Relaxed structures: Ta2VFe

In Ta2VFe, one Fe atom in 8 was replaced by Co, Zn or Pt. All runs used one cell of 32 atoms, in which the atoms and the lattice relaxed.

Ta2VFe (P4/mmm), spin-polarized, relaxed in r2SCAN (doubtful):
{"group": "P4/mmm", "cell": {"a": 3.087, "c": 6.29}, "sites": [["Fe", "1d", 0.5, 0.5, 0.5], ["Ta", "2g", 0, 0, 0.2571], ["V", "1c", 0.5, 0.5, 0]]}

Ta2VFe (P4/mmm), spin-polarized, relaxed in r2SCAN+rVV10 (doubtful):
{"group": "P4/mmm", "cell": {"a": 3.079, "c": 6.256}, "sites": [["Fe", "1d", 0.5, 0.5, 0.5], ["Ta", "2g", 0, 0, 0.2568], ["V", "1c", 0.5, 0.5, 0]]}

Co substituting for Fe in Ta2VFe (P4/mmm), 1 in 8, spin-polarized, relaxed in r2SCAN (doubtful):
{"group": "I4/mmm", "cell": {"a": 8.73, "c": 12.613}, "sites": [["Co", "2a", 0, 0, 0], ["Fe", "2b", 0, 0, 0.5], ["Fe", "4c", 0, 0.5, 0], ["Fe", "8h", 0.25, 0.25, 0.5], ["Ta", "16n", 0, 0.2501, 0.3788], ["Ta", "16n", 0, 0.2505, 0.1215], ["V", "4d", 0, 0.5, 0.25], ["V", "4e", 0, 0, 0.2499], ["V", "8f", 0.25, 0.25, 0.25]]}

Co substituting for Fe in Ta2VFe (P4/mmm), 1 in 8, spin-polarized, relaxed in PBEsol:
{"group": "I4/mmm", "cell": {"a": 8.673, "c": 12.325}, "sites": [["Co", "2a", 0, 0, 0], ["Fe", "2b", 0, 0, 0.5], ["Fe", "4c", 0, 0.5, 0], ["Fe", "8h", 0.2489, 0.2489, 0.5], ["Ta", "16n", 0, 0.25, 0.3773], ["Ta", "16n", 0, 0.2506, 0.1223], ["V", "4d", 0, 0.5, 0.25], ["V", "4e", 0, 0, 0.2494], ["V", "8f", 0.25, 0.25, 0.25]]}

Co substituting for Fe in Ta2VFe (P4/mmm), 1 in 8, spin-polarized, relaxed in r2SCAN+rVV10 (doubtful):
{"group": "I4/mmm", "cell": {"a": 8.709, "c": 12.532}, "sites": [["Co", "2a", 0, 0, 0], ["Fe", "2b", 0, 0, 0.5], ["Fe", "4c", 0, 0.5, 0], ["Fe", "8h", 0.2499, 0.2499, 0.5], ["Ta", "16n", 0, 0.2501, 0.3784], ["Ta", "16n", 0, 0.2505, 0.1218], ["V", "4d", 0, 0.5, 0.25], ["V", "4e", 0, 0, 0.2499], ["V", "8f", 0.25, 0.25, 0.25]]}

Zn substituting for Fe in Ta2VFe (P4/mmm), 1 in 8, spin-polarized, relaxed in r2SCAN (doubtful):
{"group": "I4/mmm", "cell": {"a": 8.787, "c": 12.493}, "sites": [["Fe", "2b", 0, 0, 0.5], ["Fe", "4c", 0, 0.5, 0], ["Fe", "8h", 0.2499, 0.2499, 0], ["Ta", "16n", 0, 0.2491, 0.3777], ["Ta", "16n", 0, 0.2539, 0.1231], ["V", "4d", 0, 0.5, 0.25], ["V", "4e", 0, 0, 0.2482], ["V", "8f", 0.25, 0.25, 0.25], ["Zn", "2a", 0, 0, 0]]}

Zn substituting for Fe in Ta2VFe (P4/mmm), 1 in 8, spin-polarized, relaxed in PBEsol:
{"group": "I4/mmm", "cell": {"a": 8.716, "c": 12.3}, "sites": [["Fe", "2b", 0, 0, 0.5], ["Fe", "4c", 0, 0.5, 0], ["Fe", "8h", 0.2466, 0.2466, 0.5], ["Ta", "16n", 0, 0.2491, 0.3769], ["Ta", "16n", 0, 0.2545, 0.123], ["V", "4d", 0, 0.5, 0.25], ["V", "4e", 0, 0, 0.2473], ["V", "8f", 0.25, 0.25, 0.25], ["Zn", "2a", 0, 0, 0]]}

Zn substituting for Fe in Ta2VFe (P4/mmm), 1 in 8, spin-polarized, relaxed in r2SCAN+rVV10 (doubtful):
{"group": "I4/mmm", "cell": {"a": 8.77, "c": 12.426}, "sites": [["Fe", "2b", 0, 0, 0.5], ["Fe", "4c", 0, 0.5, 0], ["Fe", "8h", 0.25, 0.25, 0.5], ["Ta", "16n", 0, 0.2492, 0.3775], ["Ta", "16n", 0, 0.2539, 0.1232], ["V", "4d", 0, 0.5, 0.25], ["V", "4e", 0, 0, 0.248], ["V", "8f", 0.25, 0.25, 0.25], ["Zn", "2a", 0, 0, 0]]}

Pt substituting for Fe in Ta2VFe (P4/mmm), 1 in 8, spin-polarized, relaxed in r2SCAN (doubtful):
{"group": "I4/mmm", "cell": {"a": 8.797, "c": 12.5}, "sites": [["Fe", "2b", 0, 0, 0.5], ["Fe", "4c", 0, 0.5, 0], ["Fe", "8h", 0.2496, 0.2496, 0], ["Pt", "2a", 0, 0, 0], ["Ta", "16n", 0, 0.2489, 0.3779], ["Ta", "16n", 0, 0.2562, 0.1249], ["V", "4d", 0, 0.5, 0.25], ["V", "4e", 0, 0, 0.2487], ["V", "8f", 0.25, 0.25, 0.25]]}

Pt substituting for Fe in Ta2VFe (P4/mmm), 1 in 8, spin-polarized, relaxed in PBEsol:
{"group": "I4/mmm", "cell": {"a": 8.724, "c": 12.335}, "sites": [["Fe", "2b", 0, 0, 0.5], ["Fe", "4c", 0, 0.5, 0], ["Fe", "8h", 0.2483, 0.2483, 0.5], ["Pt", "2a", 0, 0, 0], ["Ta", "16n", 0, 0.249, 0.3775], ["Ta", "16n", 0, 0.2561, 0.1248], ["V", "4d", 0, 0.5, 0.25], ["V", "4e", 0, 0, 0.2489], ["V", "8f", 0.25, 0.25, 0.25]]}

Pt substituting for Fe in Ta2VFe (P4/mmm), 1 in 8, spin-polarized, relaxed in r2SCAN+rVV10 (doubtful):
{"group": "I4/mmm", "cell": {"a": 8.771, "c": 12.461}, "sites": [["Fe", "2b", 0, 0, 0.5], ["Fe", "4c", 0, 0.5, 0], ["Fe", "8h", 0.2497, 0.2497, 0], ["Pt", "2a", 0, 0, 0], ["Ta", "16n", 0, 0.2489, 0.378], ["Ta", "16n", 0, 0.2562, 0.1249], ["V", "4d", 0, 0.5, 0.25], ["V", "4e", 0, 0, 0.2488], ["V", "8f", 0.25, 0.25, 0.25]]}
